NiPd3Au3In2 (Cm)

This crystal was derived from Pd4Au3In2 (C2/m) by replacing 25% of the Pd by Ni in an ordered pattern.

Structure relaxed by r2SCAN in a DFT program. Relaxed separately: the hybrid HSE06 and PBEsol.

Computing times, on virtual CPUs of a shared AMD EPYC server
Method | k-points | One run
r2SCAN | 8×8×4 | 2.4 min on 1 CPU
PBEsol | 8×8×4 | 2 min on 1 CPU
r2SCAN (second run) | 8×8×4 | 82 s on 1 CPU
HSE06 | 8×8×4 | 81 s on 8 CPUs
HSEsol | 8×8×4 | 80 s on 8 CPUs
One run is the wall time to compute the 9-atom cell from scratch, at fixed geometry with those k-points, plus any analysis of its bands, orbitals and charges, which differs between methods.

r2SCAN: This metal's shear constants change too much with the k-mesh or smearing to give. The properties listed below are for a state with no moment on Ni. HSE06 tends to make a metal's bands too wide and its moments too large, so a GGA is often nearer to measurement. The density of states is a broadened average over interpolated bands, and can be 20% or more from the value at the Fermi level itself.

Formation energy (eV/atom): r2SCAN gives −0.291, HSE06 gives −0.366, PBEsol gives −0.280
Volume per atom (Å³): r2SCAN gives 16.35, HSE06 gives 16.41, PBEsol gives 15.99
Bulk modulus (GPa): r2SCAN gives 153, PBEsol gives 165
Density of states within 0.4 eV of E_F (states/eV per atom): r2SCAN gives 0.45, HSE06 gives 0.29, PBEsol gives 0.48
Shear modulus (GPa): PBEsol gives 34
Debye temperature from elasticity (K): PBEsol gives 211

It has no band gap in r2SCAN. It has none in HSE06 or HSEsol either.

At 0 K, PBEsol finds no imaginary vibration at the zone centre. Its r2SCAN energy of mixing from Pd4Au3In2 and Ni4Au3In2 in the C2/m structure is +15 meV/atom.

The crystal is monoclinic (Cm). Its primitive cell in extended XYZ format, in Å:
9
Lattice="4.2822 -2.0712 -0.0608 4.2822 2.0712 -0.0608 -1.771 0 8.3231" pbc="T T T"
Ni -0.577 0 2.759
Pd 7.337 0 5.445
Pd 2.71 0 0.917
Pd 4.144 0 7.308
In 1.444 0 6.453
In 5.374 0 1.761
Au 0.019 0 0.073
Au 2.073 0 3.616
Au 4.649 0 4.473